VSe2H (R3m)

The starting structure is a calculated one from the Alexandria database (agm005677081).

Method
The geometry is from r2SCAN+D3(BJ) (our DFT code, 500 eV cutoff) under symmetry constraints. Single-point runs followed with the hybrid HSE06+D3(BJ) (VASP). Values from rVV10 (our DFT code) and the machine-learned potential PET-OMAD-S+D3(BJ) follow a separate relaxation.

Computing times, on virtual CPUs of a shared AMD EPYC server
Method | k-points | One run
r2SCAN+D3(BJ) (our DFT code) | 10×10×10 | 52 s on 1 CPU
r2SCAN+D3(BJ) (VASP) | 10×10×10 | not given
rVV10 (our DFT code) | 10×10×10 | 27 s on 1 CPU
r2SCAN (GPAW) | 10×10×10 | not given
HSE06+D3(BJ) (VASP) | 6×6×6 | not given
PET-OMAD-S+D3(BJ) | n/a | under 1 s on 1 CPU
PBEsol+DMFT (w2dynamics) | 14×14×14 | not given
One run is the wall time to compute the 4-atom cell from scratch, at fixed geometry with those k-points, plus any analysis of its bands, orbitals and charges, which differs between methods. DMFT's k-points and times are for primitive cells, which can have fewer atoms, and one run covers its bands and all the iterations of its loop.

Structure
data_VSe2H
_symmetry_space_group_name_H-M 'R3m'
_symmetry_Int_Tables_number 160
_cell_length_a 3.238
_cell_length_b 3.238
_cell_length_c 19.695
_cell_angle_alpha 90
_cell_angle_beta 90
_cell_angle_gamma 120
loop_
_atom_site_label
_atom_site_fract_x
_atom_site_fract_y
_atom_site_fract_z
H1 0 0 0.6669
V1 0 0 0.9999
Se1 0 0 0.4184
Se2 0 0 0.2483

Properties
Property | r2SCAN+D3(BJ) | HSE06+D3(BJ) | rVV10 | PET-OMAD-S+D3(BJ)
Band gap (eV) | 0.94 | 1.38 | 0.78 | n/a
Formation energy (eV/atom) | −0.608 | n/a | −0.473 | −0.583
Volume per atom (Å³) | 14.90 | n/a | 15.61 | 13.50
Bulk modulus (GPa) | n/a | n/a | 51 | 77
Harmonic-mean electron mass (m_e) | 0.842 | n/a | 0.885 | n/a
Harmonic-mean hole mass (m_e) | 2.04 | n/a | 3.11 | n/a
Shear modulus (GPa) | n/a | n/a | 27 | 48
Highest TO phonon at Γ (cm⁻¹) | n/a | n/a | 1004 | 1231

In r2SCAN+D3(BJ) the gap is indirect; the valence edge is mainly V d and Se p; the conduction edge is mainly V d. Dynamical mean-field theory (PBEsol+DMFT in w2dynamics; U = 4.9 eV and J = 0.64 eV on V d; a static U of 3 eV on Se p) describes the paramagnet at 600 K. Such results depend on U and J, and a gap is typically 0.6 eV off. The paramagnet is an insulator, whose states are 43% V d just below the gap and 80% just above. It has a gap of about 0.8 eV and no large unscreened d moment.

Stability
At 0 K, rVV10 finds no imaginary vibration at the zone centre.